Relaxed structures: Ti2CGe

Hydrostatic pressure was applied to Ti2CGe. The atoms and the lattice relaxed at each pressure.

Ti2CGe (P63/mmc), relaxed in LDA (Quantum ESPRESSO):
{"group": "P6_3/mmc", "cell": {"a": 3.031, "c": 12.754}, "sites": [["C", "2a", 0, 0, 0], ["Ge", "2d", "1/3", "2/3", 0.75], ["Ti", "4f", "1/3", "2/3", 0.0896]]}

Ti2CGe (P63/mmc), at 3 GPa, relaxed in PBEsol (our DFT code):
{"group": "P6_3/mmc", "cell": {"a": 3.035, "c": 12.811}, "sites": [["C", "2a", 0, 0, 0], ["Ge", "2d", "1/3", "2/3", 0.75], ["Ti", "4f", "1/3", "2/3", 0.0898]]}

Ti2CGe (P63/mmc), at 3 GPa, relaxed in LDA (Quantum ESPRESSO):
{"group": "P6_3/mmc", "cell": {"a": 3.014, "c": 12.692}, "sites": [["C", "2a", 0, 0, 0], ["Ge", "2d", "1/3", "2/3", 0.75], ["Ti", "4f", "1/3", "2/3", 0.09]]}

Ti2CGe (P63/mmc), at 3 GPa, relaxed in r2SCAN (our DFT code):
{"group": "P6_3/mmc", "cell": {"a": 3.066, "c": 12.839}, "sites": [["C", "2a", 0, 0, 0], ["Ge", "2d", "1/3", "2/3", 0.75], ["Ti", "4f", "1/3", "2/3", 0.0898]]}

Ti2CGe (P63/mmc), at 6 GPa, relaxed in PBEsol (our DFT code):
{"group": "P6_3/mmc", "cell": {"a": 3.018, "c": 12.75}, "sites": [["C", "2a", 0, 0, 0], ["Ge", "2d", "1/3", "2/3", 0.75], ["Ti", "4f", "1/3", "2/3", 0.0902]]}

Ti2CGe (P63/mmc), at 6 GPa, relaxed in LDA (Quantum ESPRESSO):
{"group": "P6_3/mmc", "cell": {"a": 2.998, "c": 12.635}, "sites": [["C", "2a", 0, 0, 0], ["Ge", "2d", "1/3", "2/3", 0.75], ["Ti", "4f", "1/3", "2/3", 0.0904]]}

Ti2CGe (P63/mmc), at 6 GPa, relaxed in r2SCAN (our DFT code):
{"group": "P6_3/mmc", "cell": {"a": 3.049, "c": 12.778}, "sites": [["C", "2a", 0, 0, 0], ["Ge", "2d", "1/3", "2/3", 0.75], ["Ti", "4f", "1/3", "2/3", 0.0902]]}

Ti2CGe (P63/mmc), at 9 GPa, relaxed in PBEsol (our DFT code):
{"group": "P6_3/mmc", "cell": {"a": 3.002, "c": 12.694}, "sites": [["C", "2a", 0, 0, 0], ["Ge", "2d", "1/3", "2/3", 0.75], ["Ti", "4f", "1/3", "2/3", 0.0906]]}

Ti2CGe (P63/mmc), at 9 GPa, relaxed in LDA (Quantum ESPRESSO):
{"group": "P6_3/mmc", "cell": {"a": 2.983, "c": 12.581}, "sites": [["C", "2a", 0, 0, 0], ["Ge", "2d", "1/3", "2/3", 0.75], ["Ti", "4f", "1/3", "2/3", 0.0908]]}

Ti2CGe (P63/mmc), at 9 GPa, relaxed in r2SCAN (our DFT code):
{"group": "P6_3/mmc", "cell": {"a": 3.032, "c": 12.722}, "sites": [["C", "2a", 0, 0, 0], ["Ge", "2d", "1/3", "2/3", 0.75], ["Ti", "4f", "1/3", "2/3", 0.0906]]}

Ti2CGe (P63/mmc), at 12 GPa, relaxed in PBEsol (our DFT code):
{"group": "P6_3/mmc", "cell": {"a": 2.987, "c": 12.642}, "sites": [["C", "2a", 0, 0, 0], ["Ge", "2d", "1/3", "2/3", 0.75], ["Ti", "4f", "1/3", "2/3", 0.0909]]}

Ti2CGe (P63/mmc), at 12 GPa, relaxed in LDA (Quantum ESPRESSO):
{"group": "P6_3/mmc", "cell": {"a": 2.969, "c": 12.532}, "sites": [["C", "2a", 0, 0, 0], ["Ge", "2d", "1/3", "2/3", 0.75], ["Ti", "4f", "1/3", "2/3", 0.0911]]}

Ti2CGe (P63/mmc), at 12 GPa, relaxed in r2SCAN (our DFT code):
{"group": "P6_3/mmc", "cell": {"a": 3.017, "c": 12.67}, "sites": [["C", "2a", 0, 0, 0], ["Ge", "2d", "1/3", "2/3", 0.75], ["Ti", "4f", "1/3", "2/3", 0.0909]]}
